Trigonal NaAlSSe from first principles

The starting structure is that of PbSe (Fm-3m), with Pb replaced by equal parts of Na and Al and half of the Se replaced by S in one ordered arrangement.

How was it computed?
Structure relaxed by LDA in the program GPAW. Also run on that structure: the hybrid PBE0@PBE (GPAW). Relaxed separately: the machine-learned potential PET-OMAD-S.

Computing times, on virtual CPUs of a shared server
Method | k-points | One run
LDA (GPAW) | 9×9×9 | 60 s on 2 CPUs
r2SCAN (GPAW) | 9×9×9 | 2.7 min on 2 CPUs
PBE0@PBE (GPAW) | 5×5×5 | 1.9 min on 2 CPUs
PET-OMAD-S | n/a | under 1 s on 1 CPU
One run is the wall time to compute the 4-atom cell from scratch, at fixed geometry with those k-points, plus any analysis of its bands, orbitals and charges, which differs between methods.

The PBE0@PBE k-mesh misses a band edge, which was reached by a step of 0.33 eV along the LDA bands. The formation energy's elemental references include the S8 molecule.

Where are the atoms?
data_NaAlSSe
_symmetry_space_group_name_H-M 'R3m'
_symmetry_Int_Tables_number 160
_cell_length_a 3.602
_cell_length_b 3.602
_cell_length_c 19.833
_cell_angle_alpha 90
_cell_angle_beta 90
_cell_angle_gamma 120
loop_
_atom_site_label
_atom_site_fract_x
_atom_site_fract_y
_atom_site_fract_z
Na1 0 0 0.4964
Al1 0 0 0.0033
S1 0 0 0.7353
Se1 0 0 0.2651

Na has 3 S at 2.80 and 3 Se at 2.90 Å; Al has 3 S at 2.45 and 3 Se at 2.52 Å.

What does the calculation predict?
Property | Method and value
Band gap (eV) | LDA gives 1.64, PBE0@PBE gives 3.36
Formation energy (eV/atom) | LDA gives −1.174, PET-OMAD-S gives −1.104
Volume per atom (Å³) | LDA gives 18.57, PET-OMAD-S gives 19.25
Bulk modulus (GPa) | LDA gives 61, PET-OMAD-S gives 54
Harmonic-mean electron mass (m_e) | LDA gives 0.369
Shear modulus (GPa) | LDA gives 40, PET-OMAD-S gives 33

In LDA the gap is indirect; the valence edge is mainly Se p.

What is known of its stability?
At 0 K, LDA finds no imaginary vibration at the zone centre.